Relaxed structures: TiTaAl6

In TiTaAl6, every Ti atom was replaced by Nb or W. Each began in the structure of TiTaAl6, and the atoms and the lattice relaxed within its symmetry.

TiTaAl6 (C2/m), relaxed in PBE (VASP):
{"group": "C2/m", "cell": {"a": 9.436, "b": 3.846, "c": 7.693, "beta": 114.1}, "sites": [["Al", "4i", 0.0015, 0.5, 0.2541], ["Al", "4i", 0.2491, 0.5, 0.6249], ["Al", "4i", 0.2496, 0, 0.8749], ["Ta", "2a", 0, 0, 0], ["Ti", "2c", 0, 0, 0.5]]}

WTaAl6 (C2/m), relaxed in PBE (VASP):
{"group": "C2/m", "cell": {"a": 9.252, "b": 3.886, "c": 7.606, "beta": 114.26}, "sites": [["Al", "4i", 0.0018, 0.5, 0.7444], ["Al", "4i", 0.2494, 0.5, 0.126], ["Al", "4i", 0.2494, 0, 0.3762], ["Ta", "2a", 0, 0, 0], ["W", "2c", 0, 0, 0.5]]}
